Relaxed structures: Na2CdCl4

In Na2CdCl4, a fraction x of the Cd atoms was replaced by Mg. Every composition used one cell of 14 atoms with 2 of these sites, and the atoms and the lattice relaxed.

Na2CdCl4 (Pbam), relaxed in PBE+D3 (CP2K):
{"group": "Pbam", "cell": {"a": 7.125, "b": 11.761, "c": 3.987}, "sites": [["Cd", "2a", 0, 0, 0], ["Cl", "4g", 0.1203, 0.2077, 0], ["Cl", "4h", 0.2453, 0.9559, 0.5], ["Na", "4h", 0.0972, 0.6834, 0.5]]}

Na2MgCl4 (Pbam), relaxed in PBEsol (VASP):
{"group": "Pbam", "cell": {"a": 6.872, "b": 11.774, "c": 3.786}, "sites": [["Cl", "4g", 0.1207, 0.1962, 0], ["Cl", "4h", 0.2363, 0.9556, 0.5], ["Mg", "2a", 0, 0, 0], ["Na", "4h", 0.0861, 0.6806, 0.5]]}
